Relaxed structures: TiAs

One point defect at a time was put into TiAs: Ti vacancy; As vacancy (site 1 of 2); As vacancy (site 2 of 2). The perfect cell has 32 atoms. Its lattice was held, and the atoms relaxed.

A neutral Ti vacancy in TiAs (P63/mmc), 32-atom cell, relaxed in PBEsol (VASP):
{"group": "P3m1", "cell": {"a": 7.202, "c": 11.968}, "sites": [["As", "1a", 0, 0, 0.7502], ["As", "1b", "1/3", "2/3", 0.5023], ["As", "1b", "1/3", "2/3", 0.9999], ["As", "1c", "2/3", "1/3", 0.2498], ["As", "3d", 0.1635, 0.327, 0.2465], ["As", "3d", 0.3152, 0.1576, 0.0083], ["As", "3d", 0.3354, 0.1677, 0.4975], ["As", "3d", 0.5013, 0.0027, 0.7511], ["Ti", "1a", 0, 0, 0.3791], ["Ti", "1c", "2/3", "1/3", 0.6186], ["Ti", "1c", "2/3", "1/3", 0.886], ["Ti", "3d", 0.0091, 0.5046, 0.3791], ["Ti", "3d", 0.1655, 0.331, 0.6176], ["Ti", "3d", 0.1661, 0.3321, 0.8824], ["Ti", "3d", 0.5012, 0.0024, 0.1166]]}

A neutral As vacancy (site 1 of 2) in TiAs (P63/mmc), 32-atom cell, relaxed in PBEsol (VASP):
{"group": "P-3m1", "cell": {"a": 7.202, "c": 11.968}, "sites": [["As", "1b", 0, 0, 0.5], ["As", "2d", "1/3", "2/3", 0.2443], ["As", "3e", 0, 0.5, 0], ["As", "3f", 0, 0.5, 0.5], ["As", "6i", 0.1648, 0.3296, 0.7509], ["Ti", "2d", "1/3", "2/3", 0.6183], ["Ti", "2d", "1/3", "2/3", 0.8831], ["Ti", "6i", 0.1643, 0.3286, 0.1178], ["Ti", "6i", 0.1679, 0.3357, 0.3822]]}

A neutral As vacancy (site 2 of 2) in TiAs (P63/mmc), 32-atom cell, relaxed in PBEsol (VASP):
{"group": "P-6m2", "cell": {"a": 7.202, "c": 11.968}, "sites": [["As", "1e", "2/3", "1/3", 0], ["As", "2h", "1/3", "2/3", 0.243], ["As", "3j", 0.166, 0.332, 0], ["As", "3k", 0.001, 0.5005, 0.5], ["As", "6n", 0.3304, 0.1652, 0.2539], ["Ti", "2g", 0, 0, 0.1346], ["Ti", "2i", "2/3", "1/3", 0.3671], ["Ti", "6n", 0.1759, 0.3518, 0.3656], ["Ti", "6n", 0.5027, 0.0054, 0.1323]]}
